Relaxed structures: Sr2SnO4

Hydrostatic pressure was applied to Sr2SnO4. The atoms and the lattice relaxed at each pressure.

Sr2SnO4 (I4/mmm), unstable to distortion according to a learned potential, relaxed in LAK (VASP):
{"group": "I4/mmm", "cell": {"a": 4.074, "c": 12.75}, "sites": [["O", "4c", 0, 0.5, 0], ["O", "4e", 0, 0, 0.1627], ["Sn", "2a", 0, 0, 0], ["Sr", "4e", 0, 0, 0.3532]]}

Sr2SnO4 (I4/mmm), at 1.5 GPa, relaxed in HSE06 (VASP):
{"group": "I4/mmm", "cell": {"a": 4.042, "c": 12.573}, "sites": [["O", "4c", 0, 0.5, 0], ["O", "4e", 0, 0, 0.1634], ["Sn", "2a", 0, 0, 0], ["Sr", "4e", 0, 0, 0.3536]]}

Sr2SnO4 (I4/mmm), at 1.5 GPa, relaxed in PBEsol (VASP):
{"group": "I4/mmm", "cell": {"a": 4.045, "c": 12.516}, "sites": [["O", "4c", 0, 0.5, 0], ["O", "4e", 0, 0, 0.1647], ["Sn", "2a", 0, 0, 0], ["Sr", "4e", 0, 0, 0.3539]]}

Sr2SnO4 (I4/mmm), at 1.5 GPa, relaxed in r2SCAN (VASP):
{"group": "I4/mmm", "cell": {"a": 4.046, "c": 12.616}, "sites": [["O", "4c", 0, 0.5, 0], ["O", "4e", 0, 0, 0.1636], ["Sn", "2a", 0, 0, 0], ["Sr", "4e", 0, 0, 0.3536]]}

Sr2SnO4 (I4/mmm), at 1.5 GPa, relaxed in LAK (VASP):
{"group": "I4/mmm", "cell": {"a": 4.057, "c": 12.711}, "sites": [["O", "4c", 0, 0.5, 0], ["O", "4e", 0, 0, 0.163], ["Sn", "2a", 0, 0, 0], ["Sr", "4e", 0, 0, 0.3531]]}

Sr2SnO4 (I4/mmm), at 3 GPa, relaxed in HSE06 (VASP):
{"group": "I4/mmm", "cell": {"a": 4.026, "c": 12.536}, "sites": [["O", "4c", 0, 0.5, 0], ["O", "4e", 0, 0, 0.1636], ["Sn", "2a", 0, 0, 0], ["Sr", "4e", 0, 0, 0.3535]]}

Sr2SnO4 (I4/mmm), at 3 GPa, relaxed in PBEsol (VASP):
{"group": "I4/mmm", "cell": {"a": 4.029, "c": 12.478}, "sites": [["O", "4c", 0, 0.5, 0], ["O", "4e", 0, 0, 0.1649], ["Sn", "2a", 0, 0, 0], ["Sr", "4e", 0, 0, 0.3539]]}

Sr2SnO4 (I4/mmm), at 3 GPa, relaxed in r2SCAN (VASP):
{"group": "I4/mmm", "cell": {"a": 4.03, "c": 12.577}, "sites": [["O", "4c", 0, 0.5, 0], ["O", "4e", 0, 0, 0.1638], ["Sn", "2a", 0, 0, 0], ["Sr", "4e", 0, 0, 0.3535]]}

Sr2SnO4 (I4/mmm), at 3 GPa, relaxed in LAK (VASP):
{"group": "I4/mmm", "cell": {"a": 4.04, "c": 12.673}, "sites": [["O", "4c", 0, 0.5, 0], ["O", "4e", 0, 0, 0.1633], ["Sn", "2a", 0, 0, 0], ["Sr", "4e", 0, 0, 0.353]]}

Sr2SnO4 (I4/mmm), at 6 GPa, relaxed in HSE06 (VASP):
{"group": "I4/mmm", "cell": {"a": 3.996, "c": 12.465}, "sites": [["O", "4c", 0, 0.5, 0], ["O", "4e", 0, 0, 0.1642], ["Sn", "2a", 0, 0, 0], ["Sr", "4e", 0, 0, 0.3534]]}

Sr2SnO4 (I4/mmm), at 6 GPa, relaxed in PBEsol (VASP):
{"group": "I4/mmm", "cell": {"a": 3.998, "c": 12.407}, "sites": [["O", "4c", 0, 0.5, 0], ["O", "4e", 0, 0, 0.1654], ["Sn", "2a", 0, 0, 0], ["Sr", "4e", 0, 0, 0.3538]]}

Sr2SnO4 (I4/mmm), at 6 GPa, relaxed in r2SCAN (VASP):
{"group": "I4/mmm", "cell": {"a": 4.001, "c": 12.505}, "sites": [["O", "4c", 0, 0.5, 0], ["O", "4e", 0, 0, 0.1643], ["Sn", "2a", 0, 0, 0], ["Sr", "4e", 0, 0, 0.3534]]}

Sr2SnO4 (I4/mmm), at 6 GPa, relaxed in LAK (VASP):
{"group": "I4/mmm", "cell": {"a": 4.011, "c": 12.603}, "sites": [["O", "4c", 0, 0.5, 0], ["O", "4e", 0, 0, 0.1638], ["Sn", "2a", 0, 0, 0], ["Sr", "4e", 0, 0, 0.3529]]}
